Relaxed structures: PtPd3Se8

One point defect at a time was put into PtPd3Se8: Pd vacancy (site 1 of 2); Pt interstitial. The perfect cell has 36 atoms. Its lattice was held, and the atoms relaxed.

A neutral Pd vacancy (site 1 of 2) in PtPd3Se8 (C2/m), 36-atom cell, relaxed in r2SCAN+rVV10:
{"group": "C2/m", "cell": {"a": 9.901, "b": 22.469, "c": 8.158, "beta": 127.19}, "sites": [["Pd", "4f", 0.25, 0.25, 0.5], ["Pd", "4g", 0, 0.3328, 0], ["Pd", "8j", 0.2492, 0.0831, 0.5045], ["Pt", "2b", 0, 0.5, 0], ["Pt", "4g", 0, 0.1662, 0], ["Se", "4i", 0.0281, 0, 0.3732], ["Se", "4i", 0.0364, 0.5, 0.3316], ["Se", "8j", 0.0294, 0.3362, 0.3306], ["Se", "8j", 0.0389, 0.1671, 0.3337], ["Se", "8j", 0.211, 0.416, 0.1596], ["Se", "8j", 0.2145, 0.2491, 0.1689], ["Se", "8j", 0.2158, 0.0847, 0.1719]]}

A neutral Pd vacancy (site 1 of 2) in PtPd3Se8 (C2/m), 36-atom cell, relaxed in rVV10:
{"group": "C2/m", "cell": {"a": 10.01, "b": 22.979, "c": 8.301, "beta": 126.83}, "sites": [["Pd", "4f", 0.25, 0.25, 0.5], ["Pd", "4g", 0, 0.3336, 0], ["Pd", "8j", 0.2494, 0.4169, 0.4963], ["Pt", "2b", 0, 0.5, 0], ["Pt", "4g", 0, 0.1669, 0], ["Se", "4i", 0.0292, 0, 0.3717], ["Se", "4i", 0.0349, 0.5, 0.3322], ["Se", "8j", 0.0216, 0.3377, 0.3249], ["Se", "8j", 0.039, 0.1674, 0.3351], ["Se", "8j", 0.2133, 0.4167, 0.1617], ["Se", "8j", 0.215, 0.2499, 0.1696], ["Se", "8j", 0.2229, 0.0873, 0.1734]]}

A neutral Pt interstitial in PtPd3Se8 (C2/m), 36-atom cell, relaxed in r2SCAN+rVV10:
37
Lattice="5.8054 0 5.7315 -3.9946 0 7.1396 4.9 -11.2343 -0.704" pbc="T T T"
Se 3.674 -9.353 0.551
Se 6.285 -11.184 1.352
Se 1.393 -3.781 2.064
Pd 5.209 -9.306 2.579
Pd 2.899 -1.807 2.797
Pt 0.155 -1.877 3.284
Se 4.361 -3.721 3.737
Se 4.057 -11.173 3.813
Se 4.115 -7.411 3.814
Se 6.853 -9.344 4.497
Se 6.903 -5.612 4.51
Se -0.865 -3.817 4.512
Se 2.002 -9.348 5.208
Se 1.976 -5.67 5.193
Se 1.835 -1.874 5.183
Pt 5.689 -11.187 5.719
Pd 5.736 -7.463 5.746
Pt 5.779 -3.734 5.78
Pd 5.771 -0.013 5.779
Pd 0.805 -3.815 6.423
Pt 0.839 -7.519 6.451
Se 4.605 -9.339 7.005
Se 4.588 -5.607 6.974
Se 4.53 -1.894 6.975
Se -0.403 -1.884 7.499
Se 7.357 -11.205 7.6
Se 7.347 -7.447 7.684
Se -0.296 -5.672 7.712
Se 2.49 -3.773 8.321
Se 2.411 -7.527 8.401
Pd 6.261 -9.34 8.912
Pd 6.129 -5.667 9.001
Pd 1.351 -5.631 9.631
Pd 1.598 -1.872 9.634
Se 5.062 -7.563 10.241
Se 0.378 -0.009 10.874
Se 3.075 -1.884 11.796

A neutral Pt interstitial in PtPd3Se8 (C2/m), 36-atom cell, relaxed in rVV10:
37
Lattice="5.8749 0 5.8644 -4.0326 0 7.2952 4.9538 -11.4894 -0.7154" pbc="T T T"
Se 3.702 -9.563 0.568
Se 6.371 -11.42 1.37
Se 1.42 -3.879 2.1
Pd 5.278 -9.516 2.639
Pd 5.4 -5.763 2.551
Pd 2.93 -1.849 2.852
Pt 0.165 -1.921 3.358
Se 4.393 -3.817 3.826
Se 4.109 -11.425 3.899
Se 4.156 -7.587 3.903
Se 6.956 -9.553 4.605
Se 6.989 -5.738 4.614
Se -0.869 -3.908 4.611
Se 2.037 -9.558 5.326
Se 2.021 -5.802 5.314
Se 1.881 -1.919 5.309
Pt 5.769 -11.44 5.852
Pd 5.805 -7.636 5.878
Pt 5.838 -3.82 5.912
Pd 5.831 -0.011 5.912
Pt 0.853 -7.688 6.596
Pd 0.827 -3.904 6.57
Se 4.63 -5.737 7.135
Se 4.576 -1.936 7.143
Se 4.648 -9.553 7.162
Se -0.4 -1.926 7.657
Se 7.454 -11.457 7.785
Se 7.443 -7.619 7.864
Se -0.309 -5.802 7.88
Se 2.53 -3.86 8.516
Se 2.456 -7.696 8.588
Pd 6.331 -9.549 9.119
Pd 6.209 -5.799 9.208
Pd 1.625 -1.914 9.854
Se 5.326 -11.485 10.408
Se 5.114 -7.729 10.476
Se 3.112 -1.925 12.064
